Relaxed structures from a DFT study of Sb on Si's site in Si (Fd-3m)

They can include metastable forms, forms that only their symmetry keeps from distorting, and reference structures, such as a clean host or a free molecule. Many lattices were held, and may come from another functional.

A supercell with the defect (1 Sb and 63 Si atoms, charge +1), relaxed in r2SCAN:
64
Lattice="0 0 10.8796 0 -10.8796 0 10.8796 0 0" pbc="T T T"
Sb 0.682 -10.2 0.68
Si 6.121 -10.201 0.679
Si 3.432 -7.449 0.693
Si 8.809 -7.449 0.666
Si 0.681 -4.761 0.679
Si 6.121 -4.761 0.679
Si 3.432 -2.072 0.666
Si 8.809 -2.072 0.693
Si 4.767 -8.839 2.04
Si 2.039 -6.11 2.04
Si 7.466 -6.106 2.046
Si 4.772 -3.412 2.046
Si 10.199 -3.408 2.04
Si 7.47 -0.679 2.04
Si 10.084 -8.724 2.156
Si 2.154 -0.794 2.156
Si 3.432 -10.187 3.43
Si 8.809 -10.214 3.43
Si 6.119 -7.478 3.402
Si 0.694 -7.449 3.43
Si 3.403 -4.762 3.402
Si 8.838 -4.759 3.402
Si 0.667 -2.072 3.43
Si 6.122 -2.044 3.402
Si 2.039 -8.839 4.769
Si 7.466 -8.833 4.773
Si 4.76 -6.118 4.762
Si 10.193 -6.106 4.774
Si 2.045 -3.412 4.773
Si 7.478 -3.4 4.762
Si 4.772 -0.685 4.774
Si 10.199 -0.679 4.769
Si 0.681 -10.201 6.119
Si 6.121 -10.2 6.119
Si 3.403 -7.478 6.117
Si 8.838 -7.478 6.12
Si 0.681 -4.761 6.119
Si 6.121 -4.761 6.119
Si 3.403 -2.043 6.12
Si 8.838 -2.044 6.117
Si 4.772 -8.833 7.468
Si 10.199 -8.839 7.472
Si 2.045 -6.106 7.468
Si 7.478 -6.118 7.48
Si 4.76 -3.4 7.48
Si 10.193 -3.412 7.468
Si 2.038 -0.679 7.472
Si 7.466 -0.685 7.468
Si 3.432 -10.214 8.808
Si 8.809 -10.187 8.808
Si 6.122 -7.478 8.836
Si 0.667 -7.449 8.808
Si 3.403 -4.759 8.836
Si 8.838 -4.762 8.836
Si 0.694 -2.072 8.808
Si 6.119 -2.044 8.836
Si 2.154 -8.724 10.086
Si 10.085 -0.793 10.086
Si 7.47 -8.839 10.201
Si 4.772 -6.106 10.195
Si 10.199 -6.111 10.201
Si 2.038 -3.408 10.201
Si 7.466 -3.412 10.195
Si 4.767 -0.679 10.201

A supercell with the defect (1 Sb and 215 Si atoms, charge +1), relaxed in r2SCAN:
216
Lattice="0 0 16.3194 0 -16.3194 0 16.3194 0 0" pbc="T T T"
Sb 0.678 -15.636 0.683
Si 6.131 -15.64 0.68
Si 11.549 -15.639 0.68
Si 3.436 -12.884 0.693
Si 8.84 -12.917 0.68
Si 14.242 -12.882 0.667
Si 0.68 -10.189 0.68
Si 6.132 -10.188 0.682
Si 11.547 -10.188 0.678
Si 3.403 -7.48 0.68
Si 8.84 -7.48 0.679
Si 14.277 -7.48 0.68
Si 0.68 -4.771 0.679
Si 6.132 -4.772 0.677
Si 11.548 -4.772 0.682
Si 3.437 -2.077 0.664
Si 14.244 -2.075 0.693
Si 8.84 -2.043 0.68
Si 4.773 -14.281 2.039
Si 10.195 -14.277 2.043
Si 7.482 -11.557 2.041
Si 2.038 -11.546 2.039
Si 12.897 -11.537 2.048
Si 4.762 -8.837 2.041
Si 10.194 -8.834 2.043
Si 15.637 -8.835 2.043
Si 2.042 -6.124 2.042
Si 7.484 -6.124 2.043
Si 12.917 -6.122 2.041
Si 4.781 -3.421 2.047
Si 10.197 -3.402 2.041
Si 15.641 -3.413 2.039
Si 7.484 -0.682 2.042
Si 12.906 -0.678 2.039
Si 15.518 -14.158 2.162
Si 2.159 -0.798 2.156
Si 14.242 -15.652 3.437
Si 3.436 -15.627 3.436
Si 8.84 -15.64 3.402
Si 0.693 -12.882 3.437
Si 6.124 -12.916 3.403
Si 11.552 -12.917 3.403
Si 3.404 -10.196 3.403
Si 8.839 -10.198 3.402
Si 14.277 -10.192 3.403
Si 0.68 -7.48 3.402
Si 6.122 -7.48 3.401
Si 11.558 -7.479 3.402
Si 3.402 -4.767 3.402
Si 8.84 -4.762 3.401
Si 14.276 -4.764 3.403
Si 0.667 -2.076 3.435
Si 6.127 -2.042 3.402
Si 11.556 -2.044 3.403
Si 2.038 -14.28 4.773
Si 7.482 -14.279 4.763
Si 12.897 -14.271 4.783
Si 4.761 -11.558 4.761
Si 10.196 -11.556 4.764
Si 15.632 -11.537 4.783
Si 2.04 -8.837 4.762
Si 7.479 -8.839 4.762
Si 12.916 -8.836 4.764
Si 4.763 -6.122 4.763
Si 10.199 -6.119 4.762
Si 15.639 -6.122 4.762
Si 2.046 -3.421 4.781
Si 7.482 -3.403 4.763
Si 12.918 -3.401 4.761
Si 4.781 -0.686 4.781
Si 10.197 -0.68 4.762
Si 15.64 -0.678 4.773
Si 0.68 -15.639 6.131
Si 6.132 -15.637 6.131
Si 11.547 -15.642 6.132
Si 3.404 -12.916 6.124
Si 8.839 -12.918 6.122
Si 14.277 -12.917 6.127
Si 0.682 -10.187 6.132
Si 6.121 -10.199 6.121
Si 11.558 -10.198 6.121
Si 3.402 -7.48 6.121
Si 8.84 -7.48 6.12
Si 14.278 -7.479 6.122
Si 0.678 -4.772 6.131
Si 6.121 -4.761 6.12
Si 11.559 -4.761 6.121
Si 3.403 -2.042 6.126
Si 8.84 -2.042 6.121
Si 14.276 -2.044 6.124
Si 4.762 -14.279 7.482
Si 10.194 -14.276 7.486
Si 15.637 -14.277 7.485
Si 2.04 -11.557 7.482
Si 7.479 -11.557 7.48
Si 12.916 -11.556 7.483
Si 4.761 -8.839 7.48
Si 10.198 -8.838 7.481
Si 15.636 -8.834 7.486
Si 2.042 -6.125 7.485
Si 7.48 -6.12 7.481
Si 12.917 -6.119 7.48
Si 4.763 -3.403 7.482
Si 10.199 -3.401 7.48
Si 15.639 -3.402 7.482
Si 2.042 -0.682 7.484
Si 7.485 -0.682 7.485
Si 12.917 -0.68 7.482
Si 3.403 -15.64 8.839
Si 8.84 -15.64 8.84
Si 14.277 -15.64 8.84
Si 0.68 -12.917 8.84
Si 6.122 -12.918 8.839
Si 11.558 -12.918 8.84
Si 3.402 -10.198 8.839
Si 8.84 -10.199 8.84
Si 14.278 -10.198 8.84
Si 0.68 -7.48 8.84
Si 6.121 -7.48 8.839
Si 11.559 -7.48 8.839
Si 3.402 -4.762 8.839
Si 8.84 -4.761 8.839
Si 14.278 -4.762 8.839
Si 0.68 -2.043 8.839
Si 6.122 -2.042 8.839
Si 11.558 -2.042 8.839
Si 2.042 -14.277 10.195
Si 7.484 -14.277 10.195
Si 12.917 -14.279 10.198
Si 4.763 -11.556 10.197
Si 10.199 -11.557 10.2
Si 15.639 -11.557 10.198
Si 2.042 -8.835 10.195
Si 7.48 -8.839 10.199
Si 12.917 -8.839 10.2
Si 4.761 -6.12 10.199
Si 10.199 -6.12 10.199
Si 15.637 -6.124 10.195
Si 2.04 -3.403 10.197
Si 7.48 -3.401 10.199
Si 12.916 -3.403 10.197
Si 4.762 -0.68 10.197
Si 10.195 -0.682 10.195
Si 15.637 -0.682 10.195
Si 0.68 -15.64 11.548
Si 6.132 -15.643 11.548
Si 11.548 -15.638 11.548
Si 0.678 -10.188 11.548
Si 0.683 -4.772 11.548
Si 3.402 -12.918 11.553
Si 8.84 -12.918 11.558
Si 14.276 -12.916 11.555
Si 6.121 -10.199 11.558
Si 11.559 -10.199 11.558
Si 3.402 -7.48 11.557
Si 8.84 -7.48 11.558
Si 14.278 -7.481 11.558
Si 6.122 -4.762 11.557
Si 11.559 -4.762 11.558
Si 3.405 -2.045 11.554
Si 8.84 -2.043 11.557
Si 14.278 -2.043 11.553
Si 4.781 -14.273 12.898
Si 10.197 -14.279 12.917
Si 15.641 -14.281 12.907
Si 7.482 -11.556 12.917
Si 12.918 -11.558 12.919
Si 2.046 -11.538 12.899
Si 4.763 -8.837 12.917
Si 10.199 -8.839 12.918
Si 15.639 -8.837 12.918
Si 2.04 -6.123 12.917
Si 7.48 -6.12 12.918
Si 12.916 -6.122 12.917
Si 4.761 -3.402 12.918
Si 10.197 -3.403 12.917
Si 15.633 -3.421 12.899
Si 2.039 -0.68 12.905
Si 7.482 -0.68 12.917
Si 12.898 -0.686 12.899
Si 3.437 -15.655 14.243
Si 14.244 -15.627 14.244
Si 0.667 -12.884 14.244
Si 0.696 -2.076 14.243
Si 8.84 -15.64 14.277
Si 6.127 -12.918 14.277
Si 11.556 -12.916 14.276
Si 3.403 -10.193 14.277
Si 8.84 -10.198 14.277
Si 14.276 -10.196 14.276
Si 0.68 -7.48 14.277
Si 6.122 -7.48 14.277
Si 11.558 -7.481 14.277
Si 3.405 -4.766 14.275
Si 8.84 -4.762 14.277
Si 14.278 -4.767 14.277
Si 6.125 -2.045 14.275
Si 11.553 -2.043 14.277
Si 2.159 -14.163 15.521
Si 15.524 -0.798 15.522
Si 7.484 -14.277 15.637
Si 12.906 -14.281 15.641
Si 10.197 -11.557 15.639
Si 4.781 -11.538 15.633
Si 15.64 -11.546 15.641
Si 2.042 -8.835 15.637
Si 7.485 -8.835 15.637
Si 12.917 -8.837 15.639
Si 4.762 -6.123 15.639
Si 10.195 -6.125 15.637
Si 15.637 -6.124 15.637
Si 2.039 -3.414 15.64
Si 7.482 -3.402 15.639
Si 12.898 -3.421 15.633
Si 4.774 -0.68 15.64
Si 10.195 -0.682 15.637

A supercell with the defect (1 Sb and 63 Si atoms, charge +1), relaxed in HSE06 with r2SCAN's correction to the forces for the k-mesh:
64
Lattice="0 0 10.8634 0 -10.8634 0 10.8634 0 0" pbc="T T T"
Sb 0.682 -10.186 0.677
Si 6.112 -10.185 0.678
Si 3.426 -7.439 0.692
Si 8.798 -7.44 0.664
Si 0.68 -4.754 0.678
Si 6.112 -4.754 0.678
Si 3.426 -2.068 0.664
Si 8.797 -2.068 0.692
Si 4.76 -8.826 2.037
Si 2.035 -6.101 2.038
Si 7.456 -6.098 2.043
Si 4.764 -3.406 2.043
Si 10.184 -3.403 2.037
Si 7.459 -0.678 2.037
Si 10.075 -8.717 2.146
Si 2.146 -0.788 2.149
Si 3.426 -10.171 3.424
Si 8.798 -10.2 3.423
Si 6.111 -7.467 3.396
Si 0.694 -7.44 3.424
Si 3.399 -4.755 3.397
Si 8.825 -4.753 3.396
Si 0.666 -2.068 3.424
Si 6.113 -2.041 3.397
Si 2.035 -8.826 4.763
Si 7.456 -8.82 4.766
Si 4.753 -6.109 4.755
Si 10.178 -6.098 4.766
Si 2.041 -3.406 4.766
Si 7.467 -3.395 4.755
Si 4.764 -0.683 4.766
Si 10.184 -0.678 4.762
Si 0.68 -10.185 6.11
Si 6.112 -10.185 6.11
Si 3.399 -7.467 6.108
Si 8.825 -7.467 6.111
Si 0.68 -4.754 6.11
Si 6.112 -4.754 6.11
Si 3.398 -2.04 6.111
Si 8.825 -2.041 6.108
Si 4.764 -8.82 7.457
Si 10.184 -8.826 7.461
Si 2.041 -6.097 7.458
Si 7.467 -6.109 7.468
Si 4.753 -3.395 7.469
Si 10.178 -3.406 7.457
Si 2.035 -0.677 7.462
Si 7.455 -0.684 7.458
Si 3.426 -10.199 8.795
Si 8.797 -10.171 8.795
Si 6.113 -7.467 8.823
Si 0.666 -7.439 8.795
Si 3.398 -4.752 8.823
Si 8.825 -4.755 8.823
Si 0.693 -2.068 8.796
Si 6.11 -2.04 8.823
Si 2.146 -8.715 10.076
Si 10.073 -0.787 10.076
Si 7.459 -8.826 10.186
Si 4.764 -6.097 10.18
Si 10.184 -6.101 10.186
Si 2.035 -3.402 10.186
Si 7.455 -3.406 10.18
Si 4.76 -0.677 10.186

A supercell with the defect (1 Sb and 63 Si atoms, charge +1), relaxed in PBEsol with r2SCAN's correction to the forces for the k-mesh:
64
Lattice="0 0 10.8716 0 -10.8716 0 10.8716 0 0" pbc="T T T"
Sb 0.681 -10.192 0.68
Si 6.116 -10.193 0.679
Si 3.43 -7.443 0.694
Si 8.802 -7.443 0.663
Si 0.68 -4.757 0.679
Si 6.116 -4.757 0.679
Si 3.43 -2.071 0.662
Si 8.802 -2.071 0.694
Si 4.764 -8.833 2.039
Si 2.037 -6.105 2.039
Si 7.46 -6.102 2.045
Si 4.768 -3.409 2.045
Si 10.192 -3.405 2.039
Si 7.464 -0.678 2.039
Si 10.074 -8.715 2.157
Si 2.155 -0.796 2.156
Si 3.43 -10.178 3.429
Si 8.802 -10.209 3.428
Si 6.115 -7.472 3.399
Si 0.696 -7.443 3.429
Si 3.401 -4.759 3.399
Si 8.831 -4.756 3.399
Si 0.665 -2.071 3.428
Si 6.117 -2.042 3.399
Si 2.037 -8.833 4.766
Si 7.461 -8.826 4.77
Si 4.756 -6.114 4.758
Si 10.185 -6.101 4.77
Si 2.043 -3.409 4.77
Si 7.472 -3.397 4.758
Si 4.768 -0.684 4.77
Si 10.192 -0.678 4.766
Si 0.68 -10.193 6.115
Si 6.116 -10.193 6.115
Si 3.401 -7.472 6.113
Si 8.831 -7.472 6.116
Si 0.68 -4.757 6.115
Si 6.116 -4.757 6.114
Si 3.401 -2.042 6.115
Si 8.831 -2.042 6.113
Si 4.768 -8.827 7.462
Si 10.192 -8.833 7.466
Si 2.043 -6.102 7.462
Si 7.472 -6.114 7.474
Si 4.756 -3.398 7.474
Si 10.185 -3.409 7.463
Si 2.037 -0.678 7.466
Si 7.461 -0.684 7.462
Si 3.43 -10.209 8.8
Si 8.802 -10.178 8.801
Si 6.117 -7.472 8.83
Si 0.665 -7.443 8.801
Si 3.401 -4.756 8.829
Si 8.831 -4.759 8.829
Si 0.696 -2.071 8.801
Si 6.115 -2.042 8.829
Si 2.154 -8.716 10.076
Si 10.076 -0.795 10.077
Si 7.464 -8.833 10.194
Si 4.768 -6.102 10.187
Si 10.192 -6.105 10.193
Si 2.037 -3.406 10.193
Si 7.461 -3.409 10.187
Si 4.765 -0.678 10.193
